Relaxed structures: Ta3Nb2N5

One point defect at a time was put into Ta3Nb2N5: N vacancy (next to 6 Nb); Nb vacancy; N interstitial. The perfect cell has 40 atoms. Its lattice was held, and the atoms relaxed.

A neutral N vacancy (next to 6 Nb) in Ta3Nb2N5 (P-6m2), 40-atom cell, relaxed in r2SCAN:
{"group": "P-6m2", "cell": {"a": 5.885, "c": 14.41}, "sites": [["N", "2g", 0, 0, 0.0994], ["N", "2g", 0, 0, 0.2976], ["N", "3k", 0.0007, 0.5003, 0.5], ["N", "6n", 0.0001, 0.5001, 0.0998], ["N", "6n", 0.0004, 0.5002, 0.2984], ["Nb", "2i", "2/3", "1/3", 0.4004], ["Nb", "6n", 0.1664, 0.3329, 0.3984], ["Ta", "1e", "2/3", "1/3", 0], ["Ta", "2i", "2/3", "1/3", 0.1994], ["Ta", "3j", 0.1667, 0.3334, 0], ["Ta", "6n", 0.1664, 0.3328, 0.1997]]}

A neutral N vacancy (next to 6 Nb) in Ta3Nb2N5 (P-6m2), 40-atom cell, relaxed in PBEsol:
{"group": "P-6m2", "cell": {"a": 5.857, "c": 14.33}, "sites": [["N", "2g", 0, 0, 0.0996], ["N", "2g", 0, 0, 0.2988], ["N", "3k", 0.0002, 0.5001, 0.5], ["N", "6n", 0.0002, 0.5001, 0.1], ["N", "6n", 0.0005, 0.5003, 0.2989], ["Nb", "2i", "2/3", "1/3", 0.4005], ["Nb", "6n", 0.1666, 0.3332, 0.3988], ["Ta", "1e", "2/3", "1/3", 0], ["Ta", "2i", "2/3", "1/3", 0.1996], ["Ta", "3j", 0.1667, 0.3334, 0], ["Ta", "6n", 0.1664, 0.3328, 0.2]]}

A neutral N vacancy (next to 6 Nb) in Ta3Nb2N5 (P-6m2), 40-atom cell, relaxed in r2SCAN+SOC:
{"group": "P-6m2", "cell": {"a": 5.884, "c": 14.406}, "sites": [["N", "2g", 0, 0, 0.0994], ["N", "2g", 0, 0, 0.2976], ["N", "3k", 0.0007, 0.5003, 0.5], ["N", "6n", 0.0001, 0.5001, 0.0998], ["N", "6n", 0.0004, 0.5002, 0.2984], ["Nb", "2i", "2/3", "1/3", 0.4004], ["Nb", "6n", 0.1665, 0.333, 0.3985], ["Ta", "1e", "2/3", "1/3", 0], ["Ta", "2i", "2/3", "1/3", 0.1993], ["Ta", "3j", 0.1667, 0.3334, 0], ["Ta", "6n", 0.1664, 0.3328, 0.1997]]}

A neutral Nb vacancy in Ta3Nb2N5 (P-6m2), 40-atom cell, relaxed in r2SCAN:
{"group": "P3m1", "cell": {"a": 5.885, "c": 14.41}, "sites": [["N", "1b", "1/3", "2/3", 0.1001], ["N", "1b", "1/3", "2/3", 0.3018], ["N", "1b", "1/3", "2/3", 0.4971], ["N", "1b", "1/3", "2/3", 0.701], ["N", "1b", "1/3", "2/3", 0.9001], ["N", "3d", 0.3318, 0.1659, 0.102], ["N", "3d", 0.3321, 0.1661, 0.699], ["N", "3d", 0.3321, 0.1661, 0.9001], ["N", "3d", 0.3498, 0.1749, 0.298], ["N", "3d", 0.3502, 0.1751, 0.5009], ["Nb", "1a", 0, 0, 0.5892], ["Nb", "3d", 0.5016, 0.0032, 0.5987], ["Nb", "3d", 0.5053, 0.0105, 0.4002], ["Ta", "1a", 0, 0, 0.002], ["Ta", "1a", 0, 0, 0.2109], ["Ta", "1a", 0, 0, 0.7978], ["Ta", "3d", 0.0002, 0.5001, 0.0008], ["Ta", "3d", 0.0002, 0.5001, 0.7991], ["Ta", "3d", 0.5014, 0.0028, 0.2013]]}

A neutral Nb vacancy in Ta3Nb2N5 (P-6m2), 40-atom cell, relaxed in PBEsol:
{"group": "P3m1", "cell": {"a": 5.857, "c": 14.33}, "sites": [["N", "1b", "1/3", "2/3", 0.1002], ["N", "1b", "1/3", "2/3", 0.3018], ["N", "1b", "1/3", "2/3", 0.4975], ["N", "1b", "1/3", "2/3", 0.7006], ["N", "1b", "1/3", "2/3", 0.9], ["N", "3d", 0.3316, 0.1658, 0.1021], ["N", "3d", 0.332, 0.166, 0.6985], ["N", "3d", 0.3321, 0.166, 0.9], ["N", "3d", 0.3503, 0.1751, 0.2983], ["N", "3d", 0.3507, 0.1753, 0.5011], ["Nb", "1a", 0, 0, 0.5893], ["Nb", "3d", 0.5015, 0.003, 0.5985], ["Nb", "3d", 0.5047, 0.0094, 0.4003], ["Ta", "1a", 0, 0, 0.0019], ["Ta", "1a", 0, 0, 0.2109], ["Ta", "1a", 0, 0, 0.7977], ["Ta", "3d", 0.0002, 0.5001, 0.0008], ["Ta", "3d", 0.0002, 0.5001, 0.7989], ["Ta", "3d", 0.5013, 0.0027, 0.2014]]}

A neutral Nb vacancy in Ta3Nb2N5 (P-6m2), 40-atom cell, relaxed in r2SCAN+SOC:
{"group": "P3m1", "cell": {"a": 5.884, "c": 14.406}, "sites": [["N", "1a", 0, 0, 0.1001], ["N", "1a", 0, 0, 0.3018], ["N", "1a", 0, 0, 0.497], ["N", "1a", 0, 0, 0.701], ["N", "1a", 0, 0, 0.9001], ["N", "3d", 0.0164, 0.5082, 0.298], ["N", "3d", 0.0168, 0.5084, 0.5009], ["N", "3d", 0.5006, 0.0012, 0.9001], ["N", "3d", 0.5006, 0.0012, 0.699], ["N", "3d", 0.5008, 0.0016, 0.102], ["Nb", "1c", "2/3", "1/3", 0.5892], ["Nb", "3d", 0.1683, 0.3365, 0.5987], ["Nb", "3d", 0.1719, 0.3439, 0.4001], ["Ta", "1c", "2/3", "1/3", 0.002], ["Ta", "1c", "2/3", "1/3", 0.2109], ["Ta", "1c", "2/3", "1/3", 0.7979], ["Ta", "3d", 0.1665, 0.3331, 0.7991], ["Ta", "3d", 0.1666, 0.3331, 0.0008], ["Ta", "3d", 0.1681, 0.3362, 0.2012]]}

A neutral N interstitial in Ta3Nb2N5 (P-6m2), 40-atom cell, relaxed in r2SCAN:
{"group": "P3m1", "cell": {"a": 5.885, "c": 14.41}, "sites": [["N", "1b", "1/3", "2/3", 0.0917], ["N", "1b", "1/3", "2/3", 0.2563], ["N", "1b", "1/3", "2/3", 0.3454], ["N", "1b", "1/3", "2/3", 0.5089], ["N", "1b", "1/3", "2/3", 0.7029], ["N", "1b", "1/3", "2/3", 0.8981], ["N", "3d", 0.3321, 0.1661, 0.5048], ["N", "3d", 0.3324, 0.1662, 0.0951], ["N", "3d", 0.3327, 0.1664, 0.7025], ["N", "3d", 0.3328, 0.1664, 0.8985], ["N", "3d", 0.3368, 0.1684, 0.2981], ["Nb", "1a", 0, 0, 0.401], ["Nb", "1a", 0, 0, 0.602], ["Nb", "3d", 0.0003, 0.5002, 0.6036], ["Nb", "3d", 0.5049, 0.0098, 0.4082], ["Ta", "1a", 0, 0, 0.1986], ["Ta", "1a", 0, 0, 0.7998], ["Ta", "1a", 0, 0, 0.9978], ["Ta", "3d", 0.0004, 0.5002, 0.9963], ["Ta", "3d", 0.5001, 0.0002, 0.7998], ["Ta", "3d", 0.5048, 0.0095, 0.1921]]}

A neutral N interstitial in Ta3Nb2N5 (P-6m2), 40-atom cell, relaxed in PBEsol:
{"group": "P3m1", "cell": {"a": 5.857, "c": 14.33}, "sites": [["N", "1c", "2/3", "1/3", 0.0922], ["N", "1c", "2/3", "1/3", 0.2566], ["N", "1c", "2/3", "1/3", 0.3458], ["N", "1c", "2/3", "1/3", 0.5084], ["N", "1c", "2/3", "1/3", 0.7024], ["N", "1c", "2/3", "1/3", 0.8981], ["N", "3d", 0.1647, 0.3294, 0.2985], ["N", "3d", 0.1669, 0.3339, 0.8984], ["N", "3d", 0.167, 0.3339, 0.7021], ["N", "3d", 0.1674, 0.3348, 0.0952], ["N", "3d", 0.1676, 0.3351, 0.5047], ["Nb", "1b", "1/3", "2/3", 0.4011], ["Nb", "1b", "1/3", "2/3", 0.6018], ["Nb", "3d", 0.3231, 0.1615, 0.4082], ["Nb", "3d", 0.3337, 0.1668, 0.6034], ["Ta", "1b", "1/3", "2/3", 0.1988], ["Ta", "1b", "1/3", "2/3", 0.7996], ["Ta", "1b", "1/3", "2/3", 0.9977], ["Ta", "3d", 0.3234, 0.1617, 0.1924], ["Ta", "3d", 0.3332, 0.1666, 0.7996], ["Ta", "3d", 0.3337, 0.1669, 0.9964]]}

A neutral N interstitial in Ta3Nb2N5 (P-6m2), 40-atom cell, relaxed in r2SCAN+SOC:
{"group": "P3m1", "cell": {"a": 5.884, "c": 14.406}, "sites": [["N", "1b", "1/3", "2/3", 0.0917], ["N", "1b", "1/3", "2/3", 0.2562], ["N", "1b", "1/3", "2/3", 0.3453], ["N", "1b", "1/3", "2/3", 0.5089], ["N", "1b", "1/3", "2/3", 0.7029], ["N", "1b", "1/3", "2/3", 0.8981], ["N", "3d", 0.3321, 0.166, 0.5049], ["N", "3d", 0.3324, 0.1662, 0.0951], ["N", "3d", 0.3327, 0.1664, 0.7025], ["N", "3d", 0.3328, 0.1664, 0.8985], ["N", "3d", 0.3367, 0.1684, 0.2981], ["Nb", "1a", 0, 0, 0.401], ["Nb", "1a", 0, 0, 0.602], ["Nb", "3d", 0.0003, 0.5001, 0.6036], ["Nb", "3d", 0.5049, 0.0098, 0.4082], ["Ta", "1a", 0, 0, 0.1986], ["Ta", "1a", 0, 0, 0.7998], ["Ta", "1a", 0, 0, 0.9978], ["Ta", "3d", 0.0004, 0.5002, 0.9963], ["Ta", "3d", 0.5001, 0.0002, 0.7999], ["Ta", "3d", 0.5048, 0.0096, 0.1921]]}
